Relaxed structures: RuAl

In RuAl, every Al atom was replaced by Sn or Pt. Each began in the structure of RuAl, and the atoms and the lattice relaxed within its symmetry.

RuSn (Pm-3m), relaxed in WC (GPAW):
{"group": "Pm-3m", "cell": {"a": 3.2}, "sites": [["Ru", "1a", 0, 0, 0], ["Sn", "1b", 0.5, 0.5, 0.5]]}

RuSn (Pm-3m), relaxed in r2SCAN+rVV10 (VASP):
{"group": "Pm-3m", "cell": {"a": 3.203}, "sites": [["Ru", "1a", 0, 0, 0], ["Sn", "1b", 0.5, 0.5, 0.5]]}

RuSn (Pm-3m), relaxed in HSE06 (our DFT code):
{"group": "Pm-3m", "cell": {"a": 3.191}, "sites": [["Ru", "1a", 0, 0, 0], ["Sn", "1b", 0.5, 0.5, 0.5]]}

RuSn (Pm-3m), relaxed in rev-vdW-DF2 (CP2K):
{"group": "Pm-3m", "cell": {"a": 3.268}, "sites": [["Ru", "1a", 0, 0, 0], ["Sn", "1b", 0.5, 0.5, 0.5]]}

RuPt (Pm-3m), unstable to distortion according to a learned potential, relaxed in WC (GPAW):
{"group": "Pm-3m", "cell": {"a": 3.081}, "sites": [["Pt", "1b", 0.5, 0.5, 0.5], ["Ru", "1a", 0, 0, 0]]}

RuPt (Pm-3m), unstable to distortion according to a learned potential, relaxed in r2SCAN+rVV10 (VASP):
{"group": "Pm-3m", "cell": {"a": 3.085}, "sites": [["Pt", "1b", 0.5, 0.5, 0.5], ["Ru", "1a", 0, 0, 0]]}

RuPt (Pm-3m), unstable to distortion according to a learned potential, relaxed in rev-vdW-DF2 (CP2K):
{"group": "Pm-3m", "cell": {"a": 3.108}, "sites": [["Pt", "1b", 0.5, 0.5, 0.5], ["Ru", "1a", 0, 0, 0]]}

RuSn (Pm-3m), held on the lattice of RuAl, relaxed in WC (GPAW):
{"group": "Pm-3m", "cell": {"a": 2.984}, "sites": [["Ru", "1a", 0, 0, 0], ["Sn", "1b", 0.5, 0.5, 0.5]]}

RuSn (Pm-3m), held on the lattice of RuAl, relaxed in r2SCAN+rVV10 (VASP):
{"group": "Pm-3m", "cell": {"a": 2.977}, "sites": [["Ru", "1a", 0, 0, 0], ["Sn", "1b", 0.5, 0.5, 0.5]]}

RuSn (Pm-3m), held on the lattice of RuAl, relaxed in HSE06 (our DFT code):
{"group": "Pm-3m", "cell": {"a": 2.972}, "sites": [["Ru", "1a", 0, 0, 0], ["Sn", "1b", 0.5, 0.5, 0.5]]}

RuSn (Pm-3m), held on the lattice of RuAl, relaxed in rev-vdW-DF2 (CP2K):
{"group": "Pm-3m", "cell": {"a": 3.003}, "sites": [["Ru", "1a", 0, 0, 0], ["Sn", "1b", 0.5, 0.5, 0.5]]}
